Sn4GeSSe9 (Cm)

The starting structure is that of SnSe2 (P-3m1), with 1/5 of the Sn replaced by Ge and 1/10 of the Se replaced by S in one ordered arrangement.

How was it computed?
Structure relaxed by r2SCAN+D3(BJ) in our DFT code. Also run on that structure: the hybrid HSE06+D3(BJ) (our DFT code). Relaxed separately: rVV10 (our DFT code).

Computing times, on virtual CPUs of a shared Intel Xeon server
Method | k-points | One run
r2SCAN+D3(BJ) (our DFT code) | 6×3×6 | 2.7 min on 4 CPUs
r2SCAN+D3(BJ) (VASP) | 6×3×6 | not given
rVV10 (our DFT code) | 6×3×6 | 3.1 min on 4 CPUs
r2SCAN+D3(BJ)+SOC (our DFT code) | 6×3×6 | 5.1 min on 6 CPUs
HSE06+D3(BJ) (our DFT code) | 4×2×4 | 4.1 min on 4 CPUs
One run is the wall time to compute the 15-atom cell from scratch, at fixed geometry with those k-points, plus any analysis of its bands, orbitals and charges, which differs between methods. Semilocal runs correct the energies, forces and stresses of HSE06+D3(BJ) (our DFT code) for a coarse k-mesh, and a single run's time leaves them out.

The formation energy's elemental references include the S8 molecule. The HSE06+D3(BJ) k-mesh is coarse, which can put its gap about 0.05 eV off.

What does the calculation predict?
Property | r2SCAN+D3(BJ) | HSE06+D3(BJ) | rVV10
Band gap (eV) | 0.63 | 1.00 | 0.00
Formation energy (eV/atom) | −0.392 | n/a | −0.266
Volume per atom (Å³) | 25.33 | n/a | 26.01
Bulk modulus (GPa) | n/a | n/a | 35
Harmonic-mean electron mass (m_e) | 0.429 | 0.409 | n/a
Harmonic-mean hole mass (m_e) | 0.41 | 0.39 | n/a

In r2SCAN+D3(BJ) the gap is indirect; the valence edge is mainly Se p.

What is known of its stability?
At 0 K, rVV10 finds no imaginary vibration at the zone centre.

Where are the atoms?
The crystal is monoclinic, Cm (No. 8), with a = 23.106 Å, b = 3.769 Å, c = 9.000 Å, β = 104.2°. Its sites are S 2a (0.6194, 0, 0.521); Ge 2a (0.7992, 0, 0.400); Se 2a (0.3782, 0, 0.487), 2a (0.0152, 0, 0.710), 2a (0.9852, 0, 0.292), 2a (0.5853, 0, 0.084), 2a (0.2196, 0, 0.312), 2a (0.1851, 0, 0.880), 2a (0.8141, 0, 0.127), 2a (0.7847, 0, 0.672), 2a (0.4146, 0, 0.918); Sn 2a (0.0001, 0, 0.002), 2a (0.6002, 0, 0.794), 2a (0.1989, 0, 0.591), 2a (0.3999, 0, 0.208).